Relaxed structures: NpOs2Si2

In NpOs2Si2, one Os atom in 10 was replaced by Mn, Cu or Pt. All runs used one cell of 25 atoms, in which the atoms and the lattice relaxed.

Cu substituting for Os in NpOs2Si2 (I4/mmm), 1 in 10, spin-polarized, relaxed in PBEsol:
{"group": "I-4", "cell": {"a": 9.125, "c": 9.694}, "sites": [["Cu", "2b", 0, 0, 0.5], ["Np", "2c", 0, 0.5, 0.25], ["Np", "8g", 0.1007, 0.7994, 0.7498], ["Os", "2a", 0, 0, 0], ["Os", "8g", 0.0991, 0.2961, 0.4996], ["Os", "8g", 0.0994, 0.3015, 0.0018], ["Si", "4f", 0, 0.5, 0.6261], ["Si", "8g", 0.0996, 0.801, 0.3713], ["Si", "8g", 0.1013, 0.8008, 0.1254]]}

Pt substituting for Os in NpOs2Si2 (I4/mmm), 1 in 10, spin-polarized, relaxed in PBEsol:
{"group": "I-4", "cell": {"a": 9.172, "c": 9.675}, "sites": [["Np", "2c", 0, 0.5, 0.25], ["Np", "8g", 0.1005, 0.7982, 0.7536], ["Os", "2a", 0, 0, 0], ["Os", "8g", 0.099, 0.2972, 0.5002], ["Os", "8g", 0.0995, 0.3009, 0.9999], ["Pt", "2b", 0, 0, 0.5], ["Si", "4f", 0, 0.5, 0.6257], ["Si", "8g", 0.1008, 0.7993, 0.1244], ["Si", "8g", 0.1011, 0.7973, 0.371]]}

Pt substituting for Os in NpOs2Si2 (I4/mmm), 1 in 10, spin-polarized, relaxed in r2SCAN:
{"group": "I-4", "cell": {"a": 9.325, "c": 9.735}, "sites": [["Np", "2c", 0, 0.5, 0.25], ["Np", "8g", 0.1013, 0.7993, 0.7519], ["Os", "2a", 0, 0, 0], ["Os", "8g", 0.0989, 0.3004, 0.9996], ["Os", "8g", 0.099, 0.2971, 0.5003], ["Pt", "2b", 0, 0, 0.5], ["Si", "4f", 0, 0.5, 0.6202], ["Si", "8g", 0.1009, 0.7992, 0.1195], ["Si", "8g", 0.1022, 0.795, 0.3758]]}
